Relaxed structures: BaCuO6I

One point defect at a time was put into BaCuO6I: Cu vacancy; Li interstitial. The perfect cell has 54 atoms. Its lattice was held, and the atoms relaxed.

BaCuO6I (P312), spin-polarized, relaxed in r2SCAN:
{"group": "P312", "cell": {"a": 5.156, "c": 5.801}, "sites": [["Ba", "1a", 0, 0, 0], ["Cu", "1f", "2/3", "1/3", 0.5], ["I", "1d", "1/3", "2/3", 0.5], ["O", "6l", 0.0154, 0.3898, 0.3134]]}

BaCuO6I (P312), spin-polarized, relaxed in PBEsol:
{"group": "P312", "cell": {"a": 5.168, "c": 5.735}, "sites": [["Ba", "1a", 0, 0, 0], ["Cu", "1f", "2/3", "1/3", 0.5], ["I", "1d", "1/3", "2/3", 0.5], ["O", "6l", 0.0143, 0.389, 0.3099]]}

BaCuO6I (P312), spin-polarized, relaxed in r2SCAN+rVV10:
{"group": "P312", "cell": {"a": 5.138, "c": 5.766}, "sites": [["Ba", "1a", 0, 0, 0], ["Cu", "1f", "2/3", "1/3", 0.5], ["I", "1d", "1/3", "2/3", 0.5], ["O", "6l", 0.0147, 0.3893, 0.3123]]}

A neutral Cu vacancy in BaCuO6I (P312), 54-atom cell, spin-polarized, relaxed in r2SCAN:
{"group": "R32", "cell": {"a": 8.93, "c": 34.808}, "sites": [["Ba", "18f", 0.0019, 0.6806, 0.0828], ["Cu", "3b", 0, 0, 0.5], ["Cu", "6c", 0, 0, 0.1675], ["Cu", "6c", 0, 0, 0.3334], ["I", "9d", 0, 0.3355, 0], ["I", "9e", 0, 0.3336, 0.5], ["O", "18f", 0.0602, 0.2303, 0.9638], ["O", "18f", 0.0704, 0.1996, 0.6364], ["O", "18f", 0.0771, 0.2117, 0.1359], ["O", "18f", 0.0793, 0.2147, 0.4688], ["O", "18f", 0.0805, 0.215, 0.8021], ["O", "18f", 0.0943, 0.2109, 0.3046]]}

A neutral Cu vacancy in BaCuO6I (P312), 54-atom cell, spin-polarized, relaxed in PBEsol:
{"group": "R32", "cell": {"a": 8.951, "c": 34.41}, "sites": [["Ba", "18f", 0.0011, 0.6812, 0.0823], ["Cu", "3b", 0, 0, 0.5], ["Cu", "6c", 0, 0, 0.1675], ["Cu", "6c", 0, 0, 0.3332], ["I", "9d", 0, 0.3358, 0], ["I", "9e", 0, 0.3335, 0.5], ["O", "18f", 0.0583, 0.2284, 0.963], ["O", "18f", 0.0715, 0.1997, 0.636], ["O", "18f", 0.077, 0.2109, 0.1353], ["O", "18f", 0.0797, 0.2142, 0.4683], ["O", "18f", 0.0805, 0.2143, 0.8016], ["O", "18f", 0.0941, 0.2107, 0.3039]]}

A neutral Cu vacancy in BaCuO6I (P312), 54-atom cell, spin-polarized, relaxed in r2SCAN+rVV10:
{"group": "R32", "cell": {"a": 8.9, "c": 34.596}, "sites": [["Ba", "18f", 0.0025, 0.6809, 0.5828], ["Cu", "3a", 0, 0, 0], ["Cu", "6c", 0, 0, 0.1669], ["Cu", "6c", 0, 0, 0.3323], ["I", "9d", 0, 0.3337, 0], ["I", "9e", 0, 0.3342, 0.5], ["O", "18f", 0.059, 0.2278, 0.4635], ["O", "18f", 0.0714, 0.1997, 0.1364], ["O", "18f", 0.0776, 0.2113, 0.6359], ["O", "18f", 0.0791, 0.2143, 0.9685], ["O", "18f", 0.0808, 0.2151, 0.3018], ["O", "18f", 0.0936, 0.2111, 0.8042]]}

A neutral Li interstitial in BaCuO6I (P312), 54-atom cell, spin-polarized, relaxed in r2SCAN:
{"group": "R32", "cell": {"a": 8.93, "c": 34.808}, "sites": [["Ba", "6c", 0, 0, 0.0879], ["Ba", "6c", 0, 0, 0.2497], ["Ba", "6c", 0, 0, 0.416], ["Cu", "9d", 0, 0.3332, 0], ["Cu", "9e", 0, 0.3334, 0.5], ["I", "9d", 0, 0.6663, 0], ["I", "9e", 0, 0.6681, 0.5], ["Li", "3a", 0, 0, 0], ["O", "18f", 0.0762, 0.5504, 0.9678], ["O", "18f", 0.0767, 0.5452, 0.8024], ["O", "18f", 0.0773, 0.5476, 0.4688], ["O", "18f", 0.0792, 0.5474, 0.1354], ["O", "18f", 0.0834, 0.5475, 0.3038], ["O", "18f", 0.0957, 0.5578, 0.6364]]}

A neutral Li interstitial in BaCuO6I (P312), 54-atom cell, spin-polarized, relaxed in PBEsol:
{"group": "R32", "cell": {"a": 8.951, "c": 34.41}, "sites": [["Ba", "6c", 0, 0, 0.0882], ["Ba", "6c", 0, 0, 0.2495], ["Ba", "6c", 0, 0, 0.4163], ["Cu", "9d", 0, 0.3334, 0], ["Cu", "9e", 0, 0.3335, 0.5], ["I", "9d", 0, 0.6662, 0], ["I", "9e", 0, 0.6682, 0.5], ["Li", "3a", 0, 0, 0], ["O", "18f", 0.0764, 0.5444, 0.8018], ["O", "18f", 0.0767, 0.5494, 0.9673], ["O", "18f", 0.0774, 0.5472, 0.4682], ["O", "18f", 0.0792, 0.5468, 0.1348], ["O", "18f", 0.0832, 0.5472, 0.3031], ["O", "18f", 0.0955, 0.5566, 0.636]]}

A neutral Li interstitial in BaCuO6I (P312), 54-atom cell, spin-polarized, relaxed in r2SCAN+rVV10:
{"group": "R32", "cell": {"a": 8.9, "c": 34.596}, "sites": [["Ba", "6c", 0, 0, 0.0839], ["Ba", "6c", 0, 0, 0.2503], ["Ba", "6c", 0, 0, 0.4122], ["Cu", "9d", 0, 0.3335, 0], ["Cu", "9e", 0, 0.3331, 0.5], ["I", "9d", 0, 0.6681, 0], ["I", "9e", 0, 0.6661, 0.5], ["Li", "3b", 0, 0, 0.5], ["O", "18f", 0.0762, 0.5499, 0.4675], ["O", "18f", 0.0765, 0.5448, 0.3022], ["O", "18f", 0.0775, 0.5474, 0.9686], ["O", "18f", 0.0793, 0.547, 0.6352], ["O", "18f", 0.0838, 0.5473, 0.8036], ["O", "18f", 0.0956, 0.5576, 0.1362]]}
